Relaxed structures: Hg2Zn3S3Te2

In Hg2Zn3S3Te2, every Zn atom was replaced by Be, Mg or Cu. Each began in the structure of Hg2Zn3S3Te2, and the atoms and the lattice relaxed within its symmetry.

Hg2Zn3S3Te2 (R3m), relaxed in vdW-DF3-opt1 (Quantum ESPRESSO):
{"group": "R3m", "cell": {"a": 4.118, "c": 51.53}, "sites": [["Hg", "3a", 0, 0, 0.5363], ["Hg", "3a", 0, 0, 0.9931], ["S", "3a", 0, 0, 0.0842], ["S", "3a", 0, 0, 0.2213], ["S", "3a", 0, 0, 0.9446], ["Te", "3a", 0, 0, 0.4821], ["Te", "3a", 0, 0, 0.6876], ["Zn", "3a", 0, 0, 0.1291], ["Zn", "3a", 0, 0, 0.2662], ["Zn", "3a", 0, 0, 0.7388]]}

Hg2Zn3S3Te2 (R3m), relaxed in r2SCAN+D3(BJ)-ATM (our DFT code):
{"group": "R3m", "cell": {"a": 4.119, "c": 51.384}, "sites": [["Hg", "3a", 0, 0, 0.0066], ["Hg", "3a", 0, 0, 0.4638], ["S", "3a", 0, 0, 0.0552], ["S", "3a", 0, 0, 0.7787], ["S", "3a", 0, 0, 0.9158], ["Te", "3a", 0, 0, 0.3126], ["Te", "3a", 0, 0, 0.518], ["Zn", "3a", 0, 0, 0.2615], ["Zn", "3a", 0, 0, 0.7338], ["Zn", "3a", 0, 0, 0.8708]]}

Hg2Zn3S3Te2 (R3m), relaxed in HISS (our DFT code):
{"group": "R3m", "cell": {"a": 4.135, "c": 51.153}, "sites": [["Hg", "3a", 0, 0, 0.5365], ["Hg", "3a", 0, 0, 0.994], ["S", "3a", 0, 0, 0.0841], ["S", "3a", 0, 0, 0.2209], ["S", "3a", 0, 0, 0.9452], ["Te", "3a", 0, 0, 0.4824], ["Te", "3a", 0, 0, 0.6867], ["Zn", "3a", 0, 0, 0.1293], ["Zn", "3a", 0, 0, 0.2663], ["Zn", "3a", 0, 0, 0.7379]]}

Hg2Zn3S3Te2 (R3m), relaxed in LDA (CP2K):
{"group": "R3m", "cell": {"a": 4.073, "c": 50.789}, "sites": [["Hg", "3a", 0, 0, 0.0069], ["Hg", "3a", 0, 0, 0.4635], ["S", "3a", 0, 0, 0.0554], ["S", "3a", 0, 0, 0.7788], ["S", "3a", 0, 0, 0.9159], ["Te", "3a", 0, 0, 0.3126], ["Te", "3a", 0, 0, 0.5179], ["Zn", "3a", 0, 0, 0.2612], ["Zn", "3a", 0, 0, 0.7337], ["Zn", "3a", 0, 0, 0.8708]]}

Hg2Be3S3Te2 (R3m), unstable to distortion according to a learned potential, relaxed in PBEsol (our DFT code):
{"group": "R3m", "cell": {"a": 3.862, "c": 49.477}, "sites": [["Be", "3a", 0, 0, 0.2591], ["Be", "3a", 0, 0, 0.735], ["Be", "3a", 0, 0, 0.8724], ["Hg", "3a", 0, 0, 0.0073], ["Hg", "3a", 0, 0, 0.4664], ["S", "3a", 0, 0, 0.0568], ["S", "3a", 0, 0, 0.7762], ["S", "3a", 0, 0, 0.9142], ["Te", "3a", 0, 0, 0.3078], ["Te", "3a", 0, 0, 0.5214]]}

Hg2Be3S3Te2 (R3m), unstable to distortion according to a learned potential, relaxed in r2SCAN+D3(BJ)-ATM (our DFT code):
{"group": "R3m", "cell": {"a": 3.888, "c": 49.594}, "sites": [["Be", "3a", 0, 0, 0.1275], ["Be", "3a", 0, 0, 0.265], ["Be", "3a", 0, 0, 0.7404], ["Hg", "3a", 0, 0, 0.5335], ["Hg", "3a", 0, 0, 0.993], ["S", "3a", 0, 0, 0.0858], ["S", "3a", 0, 0, 0.2239], ["S", "3a", 0, 0, 0.9435], ["Te", "3a", 0, 0, 0.4786], ["Te", "3a", 0, 0, 0.6921]]}

Hg2Be3S3Te2 (R3m), unstable to distortion according to a learned potential, relaxed in HSE06 (our DFT code):
{"group": "R3m", "cell": {"a": 3.908, "c": 49.453}, "sites": [["Be", "3a", 0, 0, 0.1275], ["Be", "3a", 0, 0, 0.265], ["Be", "3a", 0, 0, 0.7402], ["Hg", "3a", 0, 0, 0.5338], ["Hg", "3a", 0, 0, 0.9933], ["S", "3a", 0, 0, 0.0857], ["S", "3a", 0, 0, 0.2237], ["S", "3a", 0, 0, 0.9435], ["Te", "3a", 0, 0, 0.4785], ["Te", "3a", 0, 0, 0.6919]]}

Hg2Mg3S3Te2 (R3m), relaxed in PBEsol (our DFT code):
{"group": "R3m", "cell": {"a": 4.26, "c": 52.141}, "sites": [["Hg", "3a", 0, 0, 0.0068], ["Hg", "3a", 0, 0, 0.4611], ["Mg", "3a", 0, 0, 0.2624], ["Mg", "3a", 0, 0, 0.733], ["Mg", "3a", 0, 0, 0.8701], ["S", "3a", 0, 0, 0.055], ["S", "3a", 0, 0, 0.7799], ["S", "3a", 0, 0, 0.9171], ["Te", "3a", 0, 0, 0.3162], ["Te", "3a", 0, 0, 0.5151]]}

Hg2Mg3S3Te2 (R3m), relaxed in r2SCAN+D3(BJ)-ATM (our DFT code):
{"group": "R3m", "cell": {"a": 4.261, "c": 52.293}, "sites": [["Hg", "3a", 0, 0, 0.5384], ["Hg", "3a", 0, 0, 0.9932], ["Mg", "3a", 0, 0, 0.1299], ["Mg", "3a", 0, 0, 0.267], ["Mg", "3a", 0, 0, 0.7376], ["S", "3a", 0, 0, 0.0831], ["S", "3a", 0, 0, 0.2204], ["S", "3a", 0, 0, 0.9449], ["Te", "3a", 0, 0, 0.4846], ["Te", "3a", 0, 0, 0.6843]]}

Hg2Mg3S3Te2 (R3m), relaxed in HISS (our DFT code):
{"group": "R3m", "cell": {"a": 4.263, "c": 52.238}, "sites": [["Hg", "3a", 0, 0, 0.0064], ["Hg", "3a", 0, 0, 0.4616], ["Mg", "3a", 0, 0, 0.2628], ["Mg", "3a", 0, 0, 0.733], ["Mg", "3a", 0, 0, 0.8701], ["S", "3a", 0, 0, 0.0547], ["S", "3a", 0, 0, 0.7798], ["S", "3a", 0, 0, 0.9168], ["Te", "3a", 0, 0, 0.3163], ["Te", "3a", 0, 0, 0.5152]]}

Hg2Mg3S3Te2 (R3m), relaxed in HSE06 (our DFT code):
{"group": "R3m", "cell": {"a": 4.28, "c": 52.491}, "sites": [["Hg", "3a", 0, 0, 0.5383], ["Hg", "3a", 0, 0, 0.9936], ["Mg", "3a", 0, 0, 0.1298], ["Mg", "3a", 0, 0, 0.267], ["Mg", "3a", 0, 0, 0.7374], ["S", "3a", 0, 0, 0.0832], ["S", "3a", 0, 0, 0.2203], ["S", "3a", 0, 0, 0.9452], ["Te", "3a", 0, 0, 0.4846], ["Te", "3a", 0, 0, 0.684]]}

Hg2Cu3S3Te2 (R3m), relaxed in PBEsol (our DFT code):
{"group": "R3m", "cell": {"a": 3.841, "c": 52.271}, "sites": [["Cu", "3a", 0, 0, 0.1258], ["Cu", "3a", 0, 0, 0.2665], ["Cu", "3a", 0, 0, 0.742], ["Hg", "3a", 0, 0, 0.5343], ["Hg", "3a", 0, 0, 0.9901], ["S", "3a", 0, 0, 0.084], ["S", "3a", 0, 0, 0.2235], ["S", "3a", 0, 0, 0.9439], ["Te", "3a", 0, 0, 0.4818], ["Te", "3a", 0, 0, 0.6914]]}

Hg2Cu3S3Te2 (R3m), relaxed in vdW-DF3-opt1 (Quantum ESPRESSO):
{"group": "R3m", "cell": {"a": 3.845, "c": 52.98}, "sites": [["Cu", "3a", 0, 0, 0.1254], ["Cu", "3a", 0, 0, 0.2663], ["Cu", "3a", 0, 0, 0.7423], ["Hg", "3a", 0, 0, 0.5341], ["Hg", "3a", 0, 0, 0.9898], ["S", "3a", 0, 0, 0.0841], ["S", "3a", 0, 0, 0.2239], ["S", "3a", 0, 0, 0.9438], ["Te", "3a", 0, 0, 0.4819], ["Te", "3a", 0, 0, 0.6917]]}

Hg2Cu3S3Te2 (R3m), relaxed in r2SCAN+D3(BJ)-ATM (our DFT code):
{"group": "R3m", "cell": {"a": 3.872, "c": 52.398}, "sites": [["Cu", "3a", 0, 0, 0.258], ["Cu", "3a", 0, 0, 0.7336], ["Cu", "3a", 0, 0, 0.8739], ["Hg", "3a", 0, 0, 0.0098], ["Hg", "3a", 0, 0, 0.4658], ["S", "3a", 0, 0, 0.056], ["S", "3a", 0, 0, 0.7767], ["S", "3a", 0, 0, 0.9157], ["Te", "3a", 0, 0, 0.3089], ["Te", "3a", 0, 0, 0.5183]]}

Hg2Cu3S3Te2 (R3m), relaxed in HSE06 (our DFT code):
{"group": "R3m", "cell": {"a": 3.879, "c": 53.551}, "sites": [["Cu", "3a", 0, 0, 0.2558], ["Cu", "3a", 0, 0, 0.7341], ["Cu", "3a", 0, 0, 0.8742], ["Hg", "3a", 0, 0, 0.011], ["Hg", "3a", 0, 0, 0.4652], ["S", "3a", 0, 0, 0.0559], ["S", "3a", 0, 0, 0.7773], ["S", "3a", 0, 0, 0.9156], ["Te", "3a", 0, 0, 0.3105], ["Te", "3a", 0, 0, 0.5171]]}

Hg2Cu3S3Te2 (R3m), relaxed in LDA (CP2K):
{"group": "R3m", "cell": {"a": 3.827, "c": 51.922}, "sites": [["Cu", "3a", 0, 0, 0.1257], ["Cu", "3a", 0, 0, 0.2666], ["Cu", "3a", 0, 0, 0.742], ["Hg", "3a", 0, 0, 0.5346], ["Hg", "3a", 0, 0, 0.99], ["S", "3a", 0, 0, 0.0839], ["S", "3a", 0, 0, 0.2236], ["S", "3a", 0, 0, 0.9437], ["Te", "3a", 0, 0, 0.4819], ["Te", "3a", 0, 0, 0.6912]]}
